Relaxed structures: GaP

The outermost plane of P on both faces of a (10-10) film of GaP was replaced by N, As or Sb. The film has 12 atoms in its cell. They relaxed, at the in-plane lattice that an earlier step gave it.

A (10-10) film of GaP, about 10 Å thick, relaxed in PBEsol (VASP):
12
Lattice="3.8308 0 0 0 6.3142 0 0 0 20.7441" pbc="T T F"
P 1.915 3.894 6.279
Ga 1.915 6.026 6.995
Ga 0 3.291 7.508
P 0 0.88 7.606
P 0 4.004 9.782
Ga 0 0.057 9.864
Ga 1.915 3.214 10.88
P 1.915 0.847 10.963
P 1.915 4.038 13.138
Ga 1.915 0.134 13.237
Ga 0 2.869 13.749
P 0 0.737 14.465

A (10-10) film of GaP, about 10 Å thick, with N for the outermost P, relaxed in PBEsol (VASP):
12
Lattice="3.8308 0 0 0 6.3142 0 0 0 21.1808" pbc="T T F"
N 1.915 3.994 7.332
Ga 1.915 5.828 7.36
P 0 0.827 7.708
Ga 0 3.335 7.784
Ga 0 0.12 10.023
P 0 4.05 10.065
P 1.915 0.893 11.116
Ga 1.915 3.277 11.158
Ga 1.915 0.178 13.397
P 1.915 3.984 13.473
N 0 0.837 13.849
Ga 0 2.671 13.821

A (10-10) film of GaP, about 10 Å thick, with As for the outermost P, relaxed in PBEsol (VASP):
12
Lattice="3.8308 0 0 0 6.3142 0 0 0 21.1808" pbc="T T F"
As 1.915 3.865 6.332
Ga 1.915 6.053 7.189
Ga 0 3.289 7.722
P 0 0.886 7.848
P 0 4.006 9.988
Ga 0 0.055 10.095
Ga 1.915 3.212 11.086
P 1.915 0.849 11.193
P 1.915 4.043 13.333
Ga 1.915 0.132 13.459
Ga 0 2.896 13.992
As 0 0.708 14.849

A (10-10) film of GaP, about 10 Å thick, with Sb for the outermost P, relaxed in PBEsol (VASP):
12
Lattice="3.8308 0 0 0 6.3142 0 0 0 21.1808" pbc="T T F"
Sb 1.915 3.82 6.035
Ga 1.915 6.112 7.137
Ga 0 3.271 7.722
P 0 0.89 7.893
P 0 4.009 9.965
Ga 0 0.05 10.119
Ga 1.915 3.207 11.062
P 1.915 0.852 11.216
P 1.915 4.047 13.288
Ga 1.915 0.114 13.459
Ga 0 2.955 14.044
Sb 0 0.663 15.146
